Computed properties of In2Ga2S3Te (Pm)

The starting structure is that of InS (Pnnm), with 1/4 of the S replaced by Te and 1/2 of the In replaced by Ga in one ordered arrangement.

We optimised the atoms and lattice with plane-wave r2SCAN in VASP, keeping the symmetry. We then ran the hybrid HSE06 (VASP) on the result. For comparison we relaxed it with PBEsol (VASP).

Computing times, on virtual CPUs of a shared Intel Xeon server
Method | k-points | One run
r2SCAN (VASP) | 9×10×4 | not given
r2SCAN (GPAW) | 9×10×4 | 6.6 min on 8 CPUs
PBEsol (VASP) | 9×10×4 | not given
r2SCAN+D4 (VASP) | 9×10×4 | not given
MN15-L (VASP) | 9×10×4 | not given
revPBE0 (VASP) | 5×6×2 | not given
HSE06 (VASP) | 8×10×4 | not given
One run is the wall time to compute the 8-atom cell from scratch, at fixed geometry with those k-points, plus any analysis of its bands, orbitals and charges, which differs between methods. HSE06 (VASP) takes its exact exchange from every second k-point along each axis.

Spin-orbit coupling is left out of the properties listed below, though the crystal holds Te. The formation energy's elemental references include the S8 molecule.

Property | r2SCAN | HSE06 | PBEsol
Band gap (eV) | 1.29 | 1.69 | 0.59
Formation energy (eV/atom) | −0.571 | n/a | −0.446
Volume per atom (Å³) | 25.12 | n/a | 23.37
Bulk modulus (GPa) | n/a | n/a | 37

In r2SCAN the gap is indirect; the valence edge is mainly Te p; the conduction edge is mainly Ga s, In s and S p. revPBE0 typically makes a semiconductor's gap 0.6 eV too wide. The hybrid revPBE0 in the program VASP disagrees on the band gap, giving 2.33 eV. The machine-learned potential PET-OMat-S disagrees on the volume per atom, giving 27.52 Å³.

At 0 K, PBEsol finds no imaginary vibration at the zone centre.

{"space_group": "Pm (No. 6)", "abc_angstrom": [4.932, 3.917, 10.405], "angles": [90, 91.56, 90], "sites": [["S", "1b", 0.3938, 0.5, 0.8278], ["S", "1a", 0.0695, 0, 0.3521], ["S", "1a", 0.8864, 0, 0.6672], ["Ga", "1b", 0.6139, 0.5, 0.6343], ["Ga", "1a", 0.1253, 0, 0.8633], ["In", "1b", 0.3884, 0.5, 0.4018], ["In", "1a", 0.9667, 0, 0.1082], ["Te", "1b", 0.5561, 0.5, 0.1455]]}